Relaxed structures: Sr2TiSnO6

In Sr2TiSnO6, every Ti atom was replaced by Nb, Hf or Ta. Each began in the structure of Sr2TiSnO6, and the atoms and the lattice relaxed within its symmetry.

Sr2HfSnO6 (P4/mmm), held on the lattice of Sr2TiSnO6, relaxed in PBE (VASP):
{"group": "P4/mmm", "cell": {"a": 4.036, "c": 8.034}, "sites": [["Hf", "1a", 0, 0, 0], ["O", "2e", 0, 0.5, 0.5], ["O", "2f", 0, 0.5, 0], ["O", "2g", 0, 0, 0.2512], ["Sn", "1b", 0, 0, 0.5], ["Sr", "2h", 0.5, 0.5, 0.2522]]}
